Orthorhombic Nb2AlN3 from first principles

Nb2AlN3 was modelled from Nb2CrN3 (Immm; itself made from NbN by substitution) by replacing Cr by Al.

How was it computed?
PBEsol: plane-wave DFT (VASP), gave the structure
MACE-MPA-0: machine-learned potential, relaxed for itself

Computing times, on virtual CPUs of a shared server
Method | k-points | One run
PBEsol (VASP) | 13×13×13 | 3.2 min on 1 CPU
r2SCAN (VASP) | 13×13×13 | 4.8 min on 2 CPUs
MACE-MPA-0 | n/a | under 1 s on 1 CPU
One run is the wall time to compute the 6-atom cell from scratch, at fixed geometry with those k-points, plus any analysis of its bands, orbitals and charges, which differs between methods.

The density of states is a broadened average over interpolated bands, and can be 20% or more from the value at the Fermi level itself.

What does the calculation predict?
Formation energy (eV/atom): PBEsol gives −1.251, MACE-MPA-0 gives −0.959
Volume per atom (Å³): PBEsol gives 9.81, MACE-MPA-0 gives 10.29
Bulk modulus (GPa): MACE-MPA-0 gives 322
Density of states at E_F (states/eV per atom): PBEsol gives 0.28

It has no band gap in PBEsol, and the states at the Fermi level are mainly Nb d.

What is known of its stability?
At 0 K, MACE-MPA-0 finds no imaginary vibration in a supercell of 48 atoms.

Where are the atoms?
The crystal is orthorhombic (Immm). Its primitive cell in fractional coordinates:
a, b, c = 2.935, 4.237, 5.387 Å; α, β, γ = 113.16°, 105.81°, 90°
N 0.1439 0.1439 0.2879
N 0.5 0.5 0
N 0.8561 0.8561 0.7121
Al 0.5 0 0
Nb 0.8243 0.3243 0.6486
Nb 0.1757 0.6757 0.3514